Relaxed structures: Mg3Zn2CdTe6

Films of Mg3Zn2CdTe6 with (10-10) faces were cut to different thicknesses. Each has the bulk's composition, and bare surfaces. Indices refer to the conventional cell of the ordered crystal (P31m). On the hexagonal axes of the simpler crystal in which Cd and Zn aren't told apart, (10-10) is of the type {11-20}. The in-plane lattice was held at the bulk's, and all atoms relaxed.

The (10-10) surface of Mg3Zn2CdTe6 (P31m), 6.7 Å film, relaxed in r2SCAN (VASP):
12
Lattice="7.7742 0 0 0 7.3763 0 0 0 17.6878" pbc="T T F"
Te 5.252 2.797 6.36
Te 2.418 6.284 6.412
Mg 4.757 0.178 6.955
Zn 3.049 3.895 7.112
Te 1.456 2.679 8.844
Cd 6.427 3.51 8.844
Te 6.434 6.431 8.844
Mg 1.375 7.171 8.844
Zn 3.049 3.895 10.575
Mg 4.757 0.178 10.732
Te 5.252 2.797 11.328
Te 2.418 6.284 11.276

The (10-10) surface of Mg3Zn2CdTe6 (P31m), 6.7 Å film, relaxed in PBEsol (VASP):
12
Lattice="7.7239 0 0 0 7.3435 0 0 0 17.6878" pbc="T T F"
Te 5.232 2.801 6.374
Te 2.39 6.245 6.403
Mg 4.712 0.189 6.984
Zn 3.036 3.878 7.141
Te 1.436 2.665 8.844
Cd 6.38 3.497 8.844
Te 6.402 6.385 8.844
Mg 1.387 7.125 8.844
Zn 3.036 3.878 10.546
Mg 4.712 0.189 10.704
Te 5.232 2.801 11.313
Te 2.39 6.245 11.284

The (10-10) surface of Mg3Zn2CdTe6 (P31m), 13.4 Å film, relaxed in r2SCAN (VASP):
24
Lattice="7.7742 0 0 0 7.3763 0 0 0 24.3769" pbc="T T F"
Te 2.452 6.332 6.323
Te 5.218 2.85 6.361
Mg 4.723 0.257 7.036
Zn 3.049 3.978 7.164
Mg 1.347 7.277 8.672
Te 1.444 2.739 8.848
Cd 6.463 3.606 8.773
Te 6.462 6.481 8.827
Te 2.582 6.292 10.992
Zn 2.602 3.625 11.093
Te 5.131 2.741 11.173
Mg 5.172 7.301 11.154
Te 1.244 2.741 13.204
Mg 1.285 7.301 13.223
Zn 6.489 3.625 13.283
Te 6.469 6.292 13.385
Te 5.331 2.739 15.529
Cd 2.576 3.606 15.604
Te 2.575 6.481 15.55
Mg 5.234 7.277 15.705
Zn 6.936 3.978 17.213
Mg 0.836 0.257 17.34
Te 1.331 2.85 18.016
Te 6.339 6.332 18.054

The (10-10) surface of Mg3Zn2CdTe6 (P31m), 13.4 Å film, relaxed in PBEsol (VASP):
24
Lattice="7.7239 0 0 0 7.3435 0 0 0 24.3769" pbc="T T F"
Te 2.425 6.296 6.315
Te 5.19 2.849 6.407
Mg 4.669 0.265 7.103
Zn 3.026 3.97 7.204
Mg 1.346 7.242 8.668
Cd 6.42 3.585 8.805
Te 1.428 2.731 8.872
Te 6.428 6.431 8.854
Te 2.575 6.254 10.979
Zn 2.585 3.608 11.097
Te 5.098 2.738 11.18
Mg 5.153 7.271 11.173
Te 1.237 2.738 13.196
Mg 1.291 7.271 13.204
Zn 6.446 3.608 13.28
Te 6.437 6.254 13.398
Te 5.29 2.731 15.505
Te 2.566 6.431 15.523
Cd 2.559 3.585 15.572
Mg 5.208 7.242 15.709
Zn 6.888 3.97 17.173
Mg 0.807 0.265 17.274
Te 1.328 2.849 17.97
Te 6.287 6.296 18.061

The (10-10) surface of Mg3Zn2CdTe6 (P31m), 20.1 Å film, relaxed in r2SCAN (VASP):
36
Lattice="7.7742 0 0 0 7.3763 0 0 0 31.066" pbc="T T F"
Te 5.21 2.862 6.337
Te 2.435 6.34 6.287
Mg 4.714 0.261 6.975
Zn 3.034 3.985 7.128
Mg 1.342 7.294 8.641
Te 1.441 2.757 8.831
Cd 6.455 3.613 8.756
Te 6.457 6.492 8.76
Te 2.574 6.326 10.972
Zn 2.605 3.664 11.072
Mg 5.167 7.328 11.076
Te 5.13 2.766 11.169
Te 1.242 2.769 13.182
Mg 1.293 7.335 13.223
Zn 6.494 3.662 13.287
Te 6.488 6.317 13.285
Te 5.338 2.77 15.533
Cd 2.614 3.656 15.533
Te 2.593 6.505 15.533
Mg 5.231 7.341 15.533
Zn 6.494 3.662 17.779
Te 6.488 6.317 17.781
Mg 1.293 7.335 17.843
Te 1.242 2.769 17.884
Te 5.13 2.766 19.897
Zn 2.605 3.664 19.994
Mg 5.167 7.328 19.99
Te 2.574 6.326 20.094
Te 1.441 2.757 22.235
Cd 6.455 3.613 22.31
Te 6.457 6.492 22.306
Mg 1.342 7.294 22.425
Zn 3.034 3.985 23.938
Mg 4.714 0.261 24.091
Te 5.21 2.862 24.729
Te 2.435 6.34 24.779

The (10-10) surface of Mg3Zn2CdTe6 (P31m), 20.1 Å film, relaxed in PBEsol (VASP):
36
Lattice="7.7239 0 0 0 7.3435 0 0 0 31.066" pbc="T T F"
Te 2.406 6.307 6.315
Te 5.18 2.87 6.418
Mg 4.657 0.277 7.067
Zn 3.015 3.987 7.218
Mg 1.343 7.261 8.673
Cd 6.41 3.596 8.823
Te 6.424 6.444 8.804
Te 1.421 2.75 8.889
Te 2.566 6.282 10.989
Zn 2.579 3.639 11.109
Mg 5.145 7.296 11.108
Te 5.09 2.759 11.203
Te 1.232 2.765 13.209
Mg 1.298 7.305 13.232
Zn 6.447 3.636 13.304
Te 6.458 6.271 13.302
Te 5.295 2.766 15.533
Cd 2.598 3.641 15.533
Te 2.584 6.46 15.533
Mg 5.207 7.311 15.533
Zn 6.447 3.636 17.761
Te 6.458 6.271 17.764
Mg 1.298 7.305 17.834
Te 1.232 2.765 17.857
Te 5.09 2.759 19.863
Zn 2.579 3.639 19.957
Mg 5.145 7.296 19.958
Te 2.566 6.282 20.077
Te 1.421 2.75 22.177
Cd 6.41 3.596 22.243
Te 6.424 6.444 22.262
Mg 1.343 7.261 22.393
Zn 3.015 3.987 23.848
Mg 4.657 0.277 23.999
Te 5.18 2.87 24.648
Te 2.406 6.307 24.751
